Relaxed structures: Sn2Ge2STe3

In Sn2Ge2STe3, a fraction x of the S atoms was replaced by Se. Every composition used one cell of 16 atoms with 2 of these sites, and the atoms and the lattice relaxed.

Sn2Ge2STe3 (Cm), relaxed in PBEsol (GPAW):
{"group": "Cm", "cell": {"a": 7.277, "b": 4.199, "c": 14.143, "beta": 99.96}, "sites": [["Ge", "2a", 0.0035, 0, 0.0035], ["Ge", "2a", 0.2554, 0, 0.7576], ["S", "2a", 0.3705, 0, 0.1197], ["Sn", "2a", 0.2382, 0.5, 0.2141], ["Sn", "2a", 0.4989, 0, 0.4944], ["Te", "2a", 0.121, 0, 0.3673], ["Te", "2a", 0.1303, 0.5, 0.8945], ["Te", "2a", 0.3823, 0.5, 0.649]]}

Sn2Ge2STe3 (Cm), relaxed in LDA (VASP):
{"group": "Cm", "cell": {"a": 7.252, "b": 4.185, "c": 14.045, "beta": 100.01}, "sites": [["Ge", "2a", 0.0044, 0, 0.0047], ["Ge", "2a", 0.2559, 0, 0.758], ["S", "2a", 0.37, 0, 0.1193], ["Sn", "2a", 0.2383, 0.5, 0.2145], ["Sn", "2a", 0.4991, 0, 0.4947], ["Te", "2a", 0.1204, 0, 0.3663], ["Te", "2a", 0.1301, 0.5, 0.8944], ["Te", "2a", 0.3818, 0.5, 0.648]]}

Sn4Ge4SeSTe6 (Pm), relaxed in LDA (VASP):
{"group": "Pm", "cell": {"a": 7.279, "b": 4.202, "c": 14.127, "beta": 99.9}, "sites": [["Ge", "1a", 0.7472, 0, 0.2429], ["Ge", "1a", 0.9982, 0, 0.9999], ["Ge", "1b", 0.2445, 0.5, 0.2436], ["Ge", "1b", 0.4996, 0.5, 0.9988], ["S", "1a", 0.6274, 0, 0.8803], ["Se", "1b", 0.1293, 0.5, 0.8827], ["Sn", "1a", 0.2693, 0, 0.7795], ["Sn", "1a", 0.5032, 0, 0.5026], ["Sn", "1b", 0.7514, 0.5, 0.783], ["Sn", "1b", 0.9976, 0.5, 0.5047], ["Te", "1a", 0.118, 0, 0.3525], ["Te", "1a", 0.3708, 0, 0.1074], ["Te", "1a", 0.8775, 0, 0.6326], ["Te", "1b", 0.3775, 0.5, 0.6287], ["Te", "1b", 0.6178, 0.5, 0.3515], ["Te", "1b", 0.8707, 0.5, 0.1093]]}

Sn2Ge2SeTe3 (Cm), relaxed in LDA (VASP):
{"group": "Cm", "cell": {"a": 7.308, "b": 4.217, "c": 14.188, "beta": 99.97}, "sites": [["Ge", "2a", 0.0016, 0, 0.9974], ["Ge", "2a", 0.2551, 0, 0.7561], ["Se", "2a", 0.3697, 0, 0.1167], ["Sn", "2a", 0.0005, 0.5, 0.4982], ["Sn", "2a", 0.2414, 0.5, 0.2231], ["Te", "2a", 0.1223, 0, 0.3719], ["Te", "2a", 0.1279, 0.5, 0.8889], ["Te", "2a", 0.3815, 0.5, 0.6478]]}
